Crystal record: BAlPSb (Fmm2)

BAlPSb was built from GaAlPSb (P-4m2; itself made from AlP by substitution) by replacing Ga by B, then rearranging the Al and B atoms into a pattern of space group Fmm2.

How was it computed?
VASP relaxed the cell in r2SCAN, with PBE PAW potentials (B, Al, P, Sb), a 520 eV cutoff, Gaussian smearing of 0.1 eV. That geometry also served for the hybrid HSE06 (VASP). A copy was also relaxed with PBEsol (GPAW).

Computing times, on virtual CPUs of a shared Intel Xeon server
Method | k-points | One run
r2SCAN (VASP) | 6×6×6 | not given
r2SCAN (GPAW) | 6×6×6 | 41 min on 8 CPUs
PBEsol (GPAW) | 6×6×6 | 11 min on 8 CPUs
TASK (VASP) | 6×6×6 | not given
HSE06 (VASP) | 6×6×6 | not given
One run is the wall time to compute the 16-atom cell from scratch, at fixed geometry with those k-points, plus any analysis of its bands, orbitals and charges, which differs between methods. HSE06 (VASP) takes its exact exchange from every second k-point along each axis.

Spin-orbit coupling is left out of the properties listed below, though the crystal holds Sb. The formation energy's elemental references include orthorhombic P. The density of states is a broadened average over interpolated bands, and can be 20% or more from the value at the Fermi level itself.

Where are the atoms?
data_BAlPSb
_symmetry_space_group_name_H-M 'Fmm2'
_symmetry_Int_Tables_number 42
_cell_length_a 7.548
_cell_length_b 7.584
_cell_length_c 21.578
_cell_angle_alpha 90
_cell_angle_beta 90
_cell_angle_gamma 90
loop_
_atom_site_label
_atom_site_fract_x
_atom_site_fract_y
_atom_site_fract_z
Al1 0 0 0.6987
B1 0 0 0.2079
B2 0.25 0.25 0.3063
P1 0.21 0 0.49
P2 0.2312 0 0.257
Al2 0.25 0.25 0.0536
B3 0 0 0.4313
Al3 0 0 0.9445
Sb1 0 0.217 0.1345
Sb2 0 0.2429 0.3674

What does the calculation predict?
Band gap (eV): r2SCAN gives 0.02, HSE06 gives 0.40, PBEsol gives 0.00
Formation energy (eV/atom): r2SCAN gives −0.001, PBEsol gives 0.062
Volume per atom (Å³): r2SCAN gives 19.30, PBEsol gives 18.95
Density of states within 0.4 eV of E_F (states/eV per atom): PBEsol gives 0.08

What is known of its stability?
At 0 K, the machine-learned potential PET-OMat-S finds no imaginary vibration in a supercell of 64 atoms. In r2SCAN another ordering, of space group I212121, lies 12 meV/atom lower.